Crystal record: CdZrPbO5 (P-1)

This crystal was derived from CaZrGeO5 (P-1) by replacing Ge by Pb, then replacing Ca by Cd.

Our DFT code relaxed the cell in r2SCAN, with our DFT code's soft PAW datasets, plane waves to 500 eV, Gaussian smearing of 0.02 eV. That geometry also served for the hybrid HSE06 (our DFT code) and the hybrid HISS+SOC (our DFT code). A copy was also relaxed with PBEsol (our DFT code).

Computing times, on virtual CPUs of a shared AMD EPYC server
Method | k-points | One run
r2SCAN (our DFT code) | 6×5×4 | 2.3 min on 1 CPU
PBEsol (our DFT code) | 6×5×4 | 94 s on 1 CPU
MN15-L (VASP) | 6×5×4 | not given
r2SCAN (our DFT code, second run) | 6×5×4 | 93 s on 1 CPU
HSE06 (our DFT code) | 3×3×2 | 59 s on 1 CPU
HISS+SOC (our DFT code) | 3×3×2 | 3.3 min on 4 CPUs
One run is the wall time to compute the 16-atom cell from scratch, at fixed geometry with those k-points, plus any analysis of its bands, orbitals and charges, which differs between methods.

HISS is a doubly range-separated hybrid on PBE, with exact exchange only at middle range.

data_CdZrPbO5
_symmetry_space_group_name_H-M 'P-1'
_symmetry_Int_Tables_number 2
_cell_length_a 5.501
_cell_length_b 6.292
_cell_length_c 7.591
_cell_angle_alpha 107.94
_cell_angle_beta 91.14
_cell_angle_gamma 115.32
loop_
_atom_site_label
_atom_site_fract_x
_atom_site_fract_y
_atom_site_fract_z
O1 0.0022 0.342 0.1364
O2 0.1898 0.017 0.2575
O3 0.3175 0.3581 0.6449
O4 0.7515 0.156 0.4436
O5 0.59 0.8293 0.0342
Cd1 0.3449 0.7101 0.2527
Pb1 0.633 0.2768 0.2416
Zr1 0 0 0
Zr2 0 0 0.5

Zr has 6 O at 2.08 to 2.15 Å; Cd has 6 O at 2.15 to 2.64 Å; Pb has 6 O at 2.08 to 2.67 Å.

Property | Method and value
Band gap (eV) | r2SCAN gives 1.67, HSE06 gives 2.66, PBEsol gives 1.17, HISS+SOC gives 3.44
Formation energy (eV/atom) | r2SCAN gives −2.006, PBEsol gives −1.836
Volume per atom (Å³) | r2SCAN gives 13.90, PBEsol gives 13.81
Mean static permittivity | r2SCAN gives 32.0
Bulk modulus (GPa) | PBEsol gives 141
Harmonic-mean electron mass (m_e) | r2SCAN gives 0.355, PBEsol gives 0.316

In r2SCAN the gap is indirect; the valence edge is mainly O p.

At 0 K, r2SCAN finds no imaginary vibration at the zone centre.